Crystal record: Fe3C4 (Fd-3m)

This crystal was built from Mn3O4 (Fd-3m; itself made from Co3O4 by substitution) by replacing Mn by Fe, then replacing O by C.

GPAW relaxed the cell in PBEsol, with GPAW's PBE PAW data sets, plane waves to 850 eV, Gaussian smearing of 0.1 eV.

Computing times, on virtual CPUs of a shared server
Method | k-points | One run
PBEsol (GPAW) | 7×7×7 | 2.4 min on 8 CPUs
One run is the wall time to compute the 14-atom cell from scratch, at fixed geometry with those k-points, plus any analysis of its bands, orbitals and charges, which differs between methods.

A machine-learned potential finds that this structure, once disturbed, distorts and gains at least 312 meV per atom. The density of states is a broadened average over interpolated bands, and can be 20% or more from the value at the Fermi level itself. The formation energy's elemental references include diamond-cubic C. Bulk Fe3C4 was computed with one antiparallel order, which can lower its symmetry. At its relaxed geometry under PBEsol, the parallel order ends within 15 meV per magnetic atom, so the true order is left open.

The crystal is cubic, Fd-3m (No. 227, origin choice 1), with a = 8.012 Å. Its sites are C 32e (0.121, 0.121, 0.379); Fe 16d (0.125, 0.125, 0.625), 8a (0, 0, 0).

Method | Formation energy (eV/atom) | Spin moment per atom (μB) | Volume per atom (Å³) | Density of states within 0.4 eV of E_F (states/eV per atom)
PBEsol | 1.144 | 0.41 | 9.18 | 0.83

It has no band gap in PBEsol, and the states at the Fermi level are mainly Fe d.

In PBEsol it is unstable against its elements.